Crystal record: V2Si (I4/mcm)

V2Si was derived from Ta2Si (I4/mcm) by replacing Ta by V.

How was it computed?
r2SCAN: meta-GGA DFT (VASP), gave the structure
RPA@r2SCAN: random-phase approximation (VASP), at the r2SCAN geometry
MACE-MPA-0: machine-learned potential, relaxed for itself

Computing times, on virtual CPUs of a shared Intel Xeon server
Method | k-points | One run
r2SCAN (VASP) | 10×10×10 | not given
r2SCAN (GPAW) | 10×10×10 | 4.4 min on 8 CPUs
rSCAN (VASP) | 10×10×10 | not given
RPA@r2SCAN (VASP) | n/a | not given
MACE-MPA-0 | n/a | under 1 s on 1 CPU
PBEsol+DMFT (w2dynamics) | 12×12×12 | not given
One run is the wall time to compute the 6-atom cell from scratch, at fixed geometry with those k-points, plus any analysis of its bands, orbitals and charges, which differs between methods. The RPA's time for a cell covers about twenty starts of its program, on the primitive cell and several k-meshes, which count as one run. DMFT's k-points and times are for primitive cells, which can have fewer atoms, and one run covers its bands and all the iterations of its loop.

The RPA's numerical error is about 5 meV per atom in a crystal with a clear gap and 15 in one without, or at times three times that, so it doesn't resolve smaller differences. The density of states is a broadened average over interpolated bands, and can be 20% or more from the value at the Fermi level itself.

What does the calculation predict?
Method | Formation energy (eV/atom) | Volume per atom (Å³) | Bulk modulus (GPa) | Density of states at E_F (states/eV per atom)
r2SCAN | −0.466 | 13.12 | n/a | 1.02
RPA@r2SCAN | −0.429 | n/a | n/a | n/a
MACE-MPA-0 | −0.422 | 13.09 | 179 | n/a

It has no band gap in r2SCAN, and the states at the Fermi level are mainly V d. Dynamical mean-field theory (PBEsol+DMFT in w2dynamics; U = 4.9 eV and J = 0.64 eV on V d) describes the paramagnet at 600 K. Such results depend on U and J. The paramagnet is a Fermi liquid. It has a mass enhancement of 1.3 and no large unscreened d moment.

What is known of its stability?
At 0 K, MACE-MPA-0 finds no imaginary vibration in a supercell of 48 atoms.

Where are the atoms?
The crystal is tetragonal (I4/mcm). Its primitive cell in JSON:
{"lattice_angstrom": [[-2.8581, 2.8581, 2.4095], [2.8581, -2.8581, 2.4095], [2.8581, 2.8581, -2.4095]], "species": ["Si", "Si", "V", "V", "V", "V"], "fractional": [[0.25, 0.25, 0.0], [0.75, 0.75, 0.0], [0.6559, 0.1559, 0.8117], [0.3441, 0.8441, 0.1883], [0.1559, 0.3441, 0.5], [0.8441, 0.6559, 0.5]]}